CaCuSiGe2 (I4mm)

This crystal was built from CaPtSiGe2 (I4mm) by replacing Pt by Cu.

The geometry is from r2SCAN (our DFT code, 500 eV cutoff) under symmetry constraints. Values from PBEsol (our DFT code) follow a separate relaxation.

Computing times, on virtual CPUs of a shared AMD EPYC server
Method | k-points | One run
r2SCAN (our DFT code) | 9×9×9 | 44 s on 1 CPU
PBEsol (our DFT code) | 9×9×9 | 31 s on 1 CPU
MS2 (GPAW) | 9×9×9 | not given
MS0 (VASP) | 9×9×9 | not given
HSE06 (our DFT code) | 7×7×7 | 49 s on 4 CPUs
One run is the wall time to compute the 5-atom cell from scratch, at fixed geometry with those k-points, plus any analysis of its bands, orbitals and charges, which differs between methods.

The plasma energy is the unscreened one, from the bands' slopes on the Fermi surface, which was sampled on a fine grid of its own, and not on the k-mesh. It is not the plasmon's energy, which is shifted by transitions between bands. Among metals that have been measured, Drude fits to optical data mostly come within 10% of such values for simple and noble metals. They are up to about 40% lower for transition metals and their compounds, and lower still for strongly correlated ones. The mean over directions is a root mean square, and can be far from the value in any one direction: here the values in the basal plane and along c differ by a factor of up to 2.7. The resistivity is only the part that phonons cause in a perfect, ordered crystal, by the Boltzmann equation with harmonic phonons and no thermal expansion. In tests, half of 74 compounds measured 1.1 to 2 times r2SCAN's value, or 1.2 to 2.1 times PBEsol's, in part from their defects. A quarter measured more, carbides often several times as much, and a few about a third less than was computed. The mean over directions is the inverse of the mean conductivity, and is near a polycrystal's value.

data_CaCuSiGe2
_symmetry_space_group_name_H-M 'I4mm'
_symmetry_Int_Tables_number 107
_cell_length_a 4.309
_cell_length_b 4.309
_cell_length_c 9.819
_cell_angle_alpha 90
_cell_angle_beta 90
_cell_angle_gamma 90
loop_
_atom_site_label
_atom_site_fract_x
_atom_site_fract_y
_atom_site_fract_z
Si1 0 0 0.3998
Ca1 0 0 0.0048
Ge1 0 0.5 0.2576
Cu1 0 0 0.634

Method | Formation energy (eV/atom) | Volume per atom (Å³) | Resistivity from phonons at 300 K (mean over directions), in μΩ cm | Drude plasma energy (mean over directions), in eV
r2SCAN | −0.283 | 18.23 | 18.0 | 5.55
PBEsol | −0.338 | 17.94 | 17.4 | 5.50

It has no band gap in r2SCAN. It has none in HSE06 either.

At 0 K, r2SCAN finds no imaginary vibration in a supercell of 135 atoms.